Relaxed structures: Y2Se3

Biaxial strain was applied to Y2Se3 in the (001) plane. Positive strain is tensile. The atoms and the rest of the lattice relaxed, so that the only stress is the imposed one.

Y2Se3 (Pnma), -1% biaxial strain in the (001) plane, relaxed in rev-vdW-DF2 (VASP):
{"group": "Pnma", "cell": {"a": 10.993, "b": 3.965, "c": 11.009}, "sites": [["Se", "4c", 0.0448, 0.75, 0.3746], ["Se", "4c", 0.1187, 0.25, 0.944], ["Se", "4c", 0.2258, 0.75, 0.6959], ["Y", "4c", 0.0141, 0.25, 0.1878], ["Y", "4c", 0.1939, 0.25, 0.5012]]}

Y2Se3 (Pnma), +1% biaxial strain in the (001) plane, relaxed in rev-vdW-DF2 (VASP):
{"group": "Pnma", "cell": {"a": 11.215, "b": 4.045, "c": 10.782}, "sites": [["Se", "4c", 0.0445, 0.75, 0.3757], ["Se", "4c", 0.1188, 0.25, 0.9437], ["Se", "4c", 0.2269, 0.75, 0.6984], ["Y", "4c", 0.0129, 0.25, 0.188], ["Y", "4c", 0.1952, 0.25, 0.5005]]}

Y2Se3 (Pnma), +2% biaxial strain in the (001) plane, relaxed in rev-vdW-DF2 (VASP):
{"group": "Pnma", "cell": {"a": 11.326, "b": 4.085, "c": 10.676}, "sites": [["Se", "4c", 0.0446, 0.75, 0.3761], ["Se", "4c", 0.1188, 0.25, 0.9436], ["Se", "4c", 0.2272, 0.75, 0.6995], ["Y", "4c", 0.012, 0.25, 0.1881], ["Y", "4c", 0.1958, 0.25, 0.5003]]}

Y2Se3 (Pnma), +2% biaxial strain in the (001) plane, other dimensions held, relaxed in rev-vdW-DF2 (VASP):
{"group": "Pnma", "cell": {"a": 11.326, "b": 4.085, "c": 10.892}, "sites": [["Se", "4c", 0.0447, 0.75, 0.3751], ["Se", "4c", 0.1184, 0.25, 0.9442], ["Se", "4c", 0.2265, 0.75, 0.6967], ["Y", "4c", 0.012, 0.25, 0.1878], ["Y", "4c", 0.1945, 0.25, 0.5012]]}
